Relaxed structures: SiC

Biaxial strain was applied to SiC in the (11-20) plane. Positive strain is tensile. The atoms and the rest of the lattice relaxed, so that the only stress is the imposed one.

SiC (P63mc), +1% biaxial strain in the (11-20) plane, relaxed in r2SCAN:
{"group": "Cmc2_1", "cell": {"a": 3.07, "b": 5.385, "c": 15.258}, "sites": [["C", "4a", 0, 0.0028, 0.6255], ["C", "4a", 0, 0.3342, 0.4584], ["C", "4a", 0, 0.3343, 0.7919], ["Si", "4a", 0, 0.0019, 0.5003], ["Si", "4a", 0, 0.3334, 0.3336], ["Si", "4a", 0, 0.3351, 0.6671]]}

SiC (P63mc), +2% biaxial strain in the (11-20) plane, relaxed in r2SCAN:
{"group": "Cmc2_1", "cell": {"a": 3.062, "b": 5.439, "c": 15.409}, "sites": [["C", "4a", 0, 0.005, 0.6255], ["C", "4a", 0, 0.3349, 0.4583], ["C", "4a", 0, 0.3351, 0.7919], ["Si", "4a", 0, 0.0033, 0.5004], ["Si", "4a", 0, 0.3334, 0.3337], ["Si", "4a", 0, 0.3365, 0.6672]]}

SiC (P63mc), +3% biaxial strain in the (11-20) plane, relaxed in r2SCAN:
{"group": "Cmc2_1", "cell": {"a": 3.056, "b": 5.492, "c": 15.56}, "sites": [["C", "4a", 0, 0.0068, 0.6254], ["C", "4a", 0, 0.3354, 0.4583], ["C", "4a", 0, 0.3357, 0.7918], ["Si", "4a", 0, 0.0045, 0.5004], ["Si", "4a", 0, 0.3334, 0.3337], ["Si", "4a", 0, 0.3376, 0.6672]]}

SiC (P63mc), +3% biaxial strain in the (11-20) plane, relaxed in PBEsol:
{"group": "Cmc2_1", "cell": {"a": 3.053, "b": 5.493, "c": 15.56}, "sites": [["C", "4a", 0, 0.0075, 0.6254], ["C", "4a", 0, 0.3355, 0.4582], ["C", "4a", 0, 0.336, 0.7918], ["Si", "4a", 0, 0.005, 0.5005], ["Si", "4a", 0, 0.3335, 0.3338], ["Si", "4a", 0, 0.3379, 0.6673]]}

SiC (P63mc), +3% biaxial strain in the (11-20) plane, relaxed in r2SCAN+D3(BJ):
{"group": "Cmc2_1", "cell": {"a": 3.046, "b": 5.474, "c": 15.509}, "sites": [["C", "4a", 0, 0.0071, 0.6254], ["C", "4a", 0, 0.3355, 0.4583], ["C", "4a", 0, 0.3358, 0.7918], ["Si", "4a", 0, 0.0047, 0.5004], ["Si", "4a", 0, 0.3334, 0.3337], ["Si", "4a", 0, 0.3377, 0.6672]]}

SiC (P63mc), +3% biaxial strain in the (11-20) plane, other dimensions held, relaxed in r2SCAN:
{"group": "Cmc2_1", "cell": {"a": 3.078, "b": 5.492, "c": 15.56}, "sites": [["C", "4a", 0, 0.0054, 0.6255], ["C", "4a", 0, 0.335, 0.4583], ["C", "4a", 0, 0.3352, 0.7919], ["Si", "4a", 0, 0.0035, 0.5004], ["Si", "4a", 0, 0.3333, 0.3337], ["Si", "4a", 0, 0.3368, 0.6672]]}

SiC (P63mc), +3% biaxial strain in the (11-20) plane, other dimensions held, relaxed in PBEsol:
{"group": "Cmc2_1", "cell": {"a": 3.079, "b": 5.493, "c": 15.56}, "sites": [["C", "4a", 0, 0.0058, 0.6255], ["C", "4a", 0, 0.3351, 0.4583], ["C", "4a", 0, 0.3353, 0.7918], ["Si", "4a", 0, 0.0038, 0.5004], ["Si", "4a", 0, 0.3334, 0.3337], ["Si", "4a", 0, 0.3369, 0.6672]]}
